Relaxed structures: TiNi2Al

In TiNi2Al, one Al atom in 8 was replaced by Si, Fe or Pb. All runs used one cell of 32 atoms, in which the atoms and the lattice relaxed.

Si substituting for Al in TiNi2Al (Fm-3m), 1 in 8, relaxed in PBEsol (VASP):
{"group": "Fm-3m", "cell": {"a": 11.628}, "sites": [["Al", "4b", 0, 0, 0.5], ["Al", "24d", 0, 0.25, 0.25], ["Ni", "32f", 0.1223, 0.1223, 0.1223], ["Ni", "32f", 0.1253, 0.1253, 0.3747], ["Si", "4a", 0, 0, 0], ["Ti", "8c", 0.25, 0.25, 0.25], ["Ti", "24e", 0, 0, 0.2502]]}

Fe substituting for Al in TiNi2Al (Fm-3m), 1 in 8, spin-polarized, relaxed in PBEsol (VASP):
{"group": "Fm-3m", "cell": {"a": 11.622}, "sites": [["Al", "4b", 0, 0, 0.5], ["Al", "24d", 0, 0.25, 0.25], ["Fe", "4a", 0, 0, 0], ["Ni", "32f", 0.1241, 0.1241, 0.3759], ["Ni", "32f", 0.1283, 0.1283, 0.1283], ["Ti", "8c", 0.25, 0.25, 0.25], ["Ti", "24e", 0, 0, 0.242]]}

Pb substituting for Al in TiNi2Al (Fm-3m), 1 in 8, relaxed in PBEsol (VASP):
{"group": "Fm-3m", "cell": {"a": 11.736}, "sites": [["Al", "4b", 0, 0, 0.5], ["Al", "24d", 0, 0.25, 0.25], ["Ni", "32f", 0.1245, 0.1245, 0.3755], ["Ni", "32f", 0.1314, 0.1314, 0.1314], ["Pb", "4a", 0, 0, 0], ["Ti", "8c", 0.25, 0.25, 0.25], ["Ti", "24e", 0, 0, 0.2522]]}
